Computed properties of In2GaP3 (Cmc21)

This crystal was derived from GaN (P63mc) by replacing 66.7% of the Ga by In in an ordered pattern, then replacing N by P.

VASP relaxed the cell in PBE, with PBE PAW potentials (P, Ga_d, In_d), a 520 eV cutoff, Gaussian smearing of 0.02 eV. That geometry also served for the hybrid PBE0@PBE (GPAW). A copy was also relaxed with the machine-learned potential PET-OMat-S+D3(BJ).

Computing times, on virtual CPUs of a shared server
Method | k-points | One run
PBE (VASP) | 4×4×4 | not given
PBE0@PBE (GPAW) | 2×2×2 | 2.4 min on 4 CPUs
PET-OMat-S+D3(BJ) | n/a | under 1 s on 1 CPU
One run is the wall time to compute the 12-atom cell from scratch, at fixed geometry with those k-points, plus any analysis of its bands, orbitals and charges, which differs between methods.

The formation energy's elemental references include orthorhombic P.

The crystal is orthorhombic (Cmc21). Its primitive cell in POSCAR format:
In2GaP3
1.0
0 0 -6.7192
6.1444 3.5468 0
6.1449 -3.5478 0
P In Ga
6 4 2
Direct
0.1162 0.3154 0.0186
0.1162 0.6846 0.334
0.1423 0 0.6486
0.6162 0.3154 0.666
0.6162 0.6846 0.9814
0.6423 0 0.3514
0.4996 0.3276 0.0054
0.4996 0.6724 0.333
0.9996 0.3276 0.667
0.9996 0.6724 0.9946
0.5011 0 0.6606
0.0011 0 0.3394

Property | Method and value
Band gap (eV) | PBE gives 0.81, PBE0@PBE gives 2.23
Formation energy (eV/atom) | PBE gives −0.284, PET-OMat-S+D3(BJ) gives −0.254
Volume per atom (Å³) | PBE gives 24.41, PET-OMat-S+D3(BJ) gives 23.60
Bulk modulus (GPa) | PET-OMat-S+D3(BJ) gives 70
Harmonic-mean electron mass (m_e) | PBE gives 0.064

In PBE the gap is direct; the valence edge is mainly P p; the conduction edge is mainly P s and In s. The tight-binding model GFN1-xTB has no result, as it failed a test of convergence.

At 0 K, PET-OMat-S+D3(BJ) finds no imaginary vibration in a supercell of 24 atoms.